Crystal record: Ta3Fe3Ni3Al2Ga (Imm2)

Ta3Fe3Ni3Al2Ga was built from TaFeIrAl (F-43m) by replacing Ir by Ni, then replacing 33.3% of the Al by Ga in an ordered pattern.

The geometry is from r2SCAN (our DFT code, 500 eV cutoff) under symmetry constraints. Single-point runs followed with the hybrid HSE06 (our DFT code). Values from PBEsol (our DFT code) follow a separate relaxation.

Computing times, on virtual CPUs of a shared AMD EPYC server
Method | k-points | One run
r2SCAN (our DFT code) | 7×7×7 | 2.7 min on 2 CPUs
r2SCAN (VASP) | 7×7×7 | not given
PBEsol (our DFT code) | 7×7×7 | 2.8 min on 1 CPU
MS-PBEl (VASP) | 7×7×7 | not given
r2SCAN (our DFT code, second run) | 7×7×7 | 1.9 min on 2 CPUs
HSE06 (our DFT code) | 7×7×7 | 2.7 min on 16 CPUs
HISS (our DFT code) | 7×7×7 | 1.7 min on 16 CPUs
PBEsol+DMFT (w2dynamics) | 8×8×8 | not given
One run is the wall time to compute the 12-atom cell from scratch, at fixed geometry with those k-points, plus any analysis of its bands, orbitals and charges, which differs between methods. DMFT's k-points and times are for primitive cells, which can have fewer atoms, and one run covers its bands and all the iterations of its loop.

r2SCAN tends to overstate a metal's moments. HSE06 tends to make a metal's bands too wide and its moments too large, so a GGA is often nearer to measurement. The density of states is a broadened average over interpolated bands, and can be 20% or more from the value at the Fermi level itself. Bulk Ta3Fe3Ni3Al2Ga was computed with parallel spins. At its relaxed geometry under PBEsol, the lower of two antiparallel starts ends within 15 meV per magnetic atom, so the true order is left open. That test may not hold for r2SCAN, which finds much larger moments.

Orthorhombic, Imm2 (No. 44), with a = 4.203 Å, b = 12.611 Å, c = 5.953 Å
Ga 2b (1/2, 0, 0.000)
Al 4d (0, 0.1670, 0.500)
Fe 4d (0, 0.3323, 0.249), 2a (0, 0, 0.253)
Ta 4d (0, 0.1660, 0.000), 2b (0, 1/2, 0.000)
Ni 4d (0, 0.3323, 0.752), 2a (0, 0, 0.747)

Formation energy (eV/atom): r2SCAN gives −0.329, PBEsol gives −0.362
Spin moment per atom (μB): r2SCAN gives 0.50, HSE06 gives 0.50, PBEsol gives 0.29
Volume per atom (Å³): r2SCAN gives 13.15, PBEsol gives 12.86
Density of states within 0.4 eV of E_F (states/eV per atom): r2SCAN gives 0.31, HSE06 gives 0.18, PBEsol gives 0.77

It has no band gap in r2SCAN, and the states at the Fermi level are mainly Ta d, Ni d and Fe d. It has none in HSE06 or HISS either. Dynamical mean-field theory (PBEsol+DMFT in w2dynamics; U = 6.6 eV and J = 0.82 eV on Fe d; U = 8.5 eV and J = 0.93 eV on Ni d) describes the paramagnet at 600 K. Such results depend on U and J. The paramagnet is a metal whose quasiparticles are damped, so its mass enhancement is rough. It has a mass enhancement of 1.8 and unscreened d moments of up to 0.8 μB.

At 0 K, the machine-learned potential SevenNet-0 finds no imaginary vibration in a supercell of 48 atoms.